Crystal record: InGeCrF6 (P3)

This crystal was built from InSnCrF6 (P3) by replacing Sn by Ge.

The geometry is from rVV10 (our DFT code, 420 eV cutoff) under symmetry constraints. Single-point runs followed with the hybrid HSE06 (our DFT code) and TM (VASP).

Computing times, on virtual CPUs of a shared AMD EPYC server
Method | k-points | One run
rVV10 (our DFT code) | 5×5×5 | 50 s on 1 CPU
r2SCAN+rVV10 (our DFT code) | 5×5×5 | 36 s on 1 CPU
TM (VASP) | 5×5×5 | not given
HSE06 (our DFT code) | 3×3×3 | 73 s on 1 CPU
DD-r2SCANH (VASP) | 3×3×3 | not given
PBEsol+DMFT (w2dynamics) | 6×8×8 | not given
One run is the wall time to compute the 9-atom cell from scratch, at fixed geometry with those k-points, plus any analysis of its bands, orbitals and charges, which differs between methods. One run of DD-r2SCANH (VASP) leaves out the run for its permittivity. DMFT's k-points and times are for primitive cells, which can have fewer atoms, and one run covers its bands and all the iterations of its loop.

TM is Tao and Mo's meta-GGA, which comes from an expansion of the density matrix. TM typically makes a semiconductor's gap 1.0 eV too narrow. Bulk InGeCrF6 was computed with parallel spins. At its relaxed geometry under rVV10, the lower of two antiparallel starts ends within 15 meV per magnetic atom, so the true order is left open. The geometry comes from the rVV10 functional, which tends to make lattice constants too large, by up to about 3%.

{"space_group": "P3 (No. 143)", "abc_angstrom": [5.702, 5.702, 5.231], "angles": [90, 90, 120], "sites": [["F", "3d", 0.4711, 0.0075, 0.2628], ["F", "3d", 0.2246, 0.3505, 0.666], ["Cr", "1b", 0.3333, 0.6667, 0.47], ["In", "1a", 0, 0, 0.0031], ["Ge", "1c", 0.6667, 0.3333, 0.4983]]}

Property | Method and value
Band gap (eV) | rVV10 gives 2.05, HSE06 gives 3.47, TM gives 2.21
Formation energy (eV/atom) | rVV10 gives −2.365
Spin moment per atom (μB) | rVV10 gives 0.33, HSE06 gives 0.33, TM gives 0.33
Volume per atom (Å³) | rVV10 gives 16.36

In rVV10 the valence edge is mainly Cr d and F p; the conduction edge is mainly Cr d. The hybrid DD-r2SCANH in the program VASP disagrees on the band gap, giving 4.49 eV. Local-orbital LDA in the program CP2K disagrees on the volume per atom, giving 15.04 Å³. The Bethe-Salpeter method HSE06+BSE in the program VASP has no result, as its attraction between an electron and a hole came out nearly as large as the gap, or larger. Dynamical mean-field theory (PBEsol+DMFT in w2dynamics; U = 5.7 eV and J = 0.7 eV on Cr d; a static U of 12 eV on F p) describes the paramagnet at 600 K. Such results depend on U and J, and a gap is typically 0.6 eV off. The paramagnet is an insulator, whose states are 6% Cr d just below the gap and 88% just above. It has a gap of about 2.4 eV and unscreened d moments of up to 3.0 μB.

At 0 K, rVV10 finds no imaginary vibration at the zone centre. r2SCAN+rVV10 in our DFT code relaxes the crystal into a higher symmetry, or very nearly so.